Computed properties of Y2AuMg (Fm-3m)

Y2AuMg was derived from Y2AuZn (Fm-3m) by replacing Zn by Mg.

Structure relaxed by PBEsol in the program GPAW. Also run on that structure: the hybrid HSE06 (VASP). Relaxed separately: the machine-learned potential PET-MAD-S 1.6 and r2SCAN (VASP).

Computing times, on virtual CPUs of a shared AMD EPYC server
Method | k-points | One run
PBEsol (GPAW) | 9×9×9 | 57 s on 2 CPUs
r2SCAN (VASP) | 9×9×9 | not given
SCAN+rVV10 (VASP) | 9×9×9 | not given
HSE06 (VASP) | 8×8×8 | not given
PET-MAD-S 1.6 | n/a | under 1 s on 1 CPU
One run is the wall time to compute the 4-atom cell from scratch, at fixed geometry with those k-points, plus any analysis of its bands, orbitals and charges, which differs between methods. HSE06 (VASP) takes its exact exchange from every second k-point along each axis.

The Fermi velocity is from interpolated bands, which at times puts it 10 to 20% too low. HSE06 tends to make a metal's bands too wide and its moments too large, so a GGA is often nearer to measurement. The density of states is a broadened average over interpolated bands, and can be 20% or more from the value at the Fermi level itself.

data_Y2AuMg
_symmetry_space_group_name_H-M 'Fm-3m'
_symmetry_Int_Tables_number 225
_cell_length_a 7.253
_cell_length_b 7.253
_cell_length_c 7.253
_cell_angle_alpha 90
_cell_angle_beta 90
_cell_angle_gamma 90
loop_
_atom_site_label
_atom_site_fract_x
_atom_site_fract_y
_atom_site_fract_z
Mg1 0 0 0.5
Y1 0.25 0.25 0.25
Au1 0 0 0

Formation energy (eV/atom): PBEsol gives −0.440, PET-MAD-S 1.6 gives −0.461, r2SCAN gives −0.471
Volume per atom (Å³): PBEsol gives 23.84, PET-MAD-S 1.6 gives 24.34, r2SCAN gives 24.69
Bulk modulus (GPa): PBEsol gives 68, PET-MAD-S 1.6 gives 59, r2SCAN gives 66
Density of states at E_F (states/eV per atom): PBEsol gives 0.86, HSE06 gives 0.56, r2SCAN gives 0.70
Shear modulus (GPa): PBEsol gives 26, PET-MAD-S 1.6 gives 23, r2SCAN gives 29
Debye temperature from elasticity (K): PBEsol gives 224, PET-MAD-S 1.6 gives 211, r2SCAN gives 237
Highest phonon at Γ (cm⁻¹): PBEsol gives 239, PET-MAD-S 1.6 gives 233, r2SCAN gives 239
Mean Fermi velocity (10⁵ m/s): PBEsol gives 3.3, HSE06 gives 5.5, r2SCAN gives 4.2

It has no band gap in PBEsol. It has none in HSE06 either.

At 0 K, PBEsol finds no imaginary vibration at the zone centre.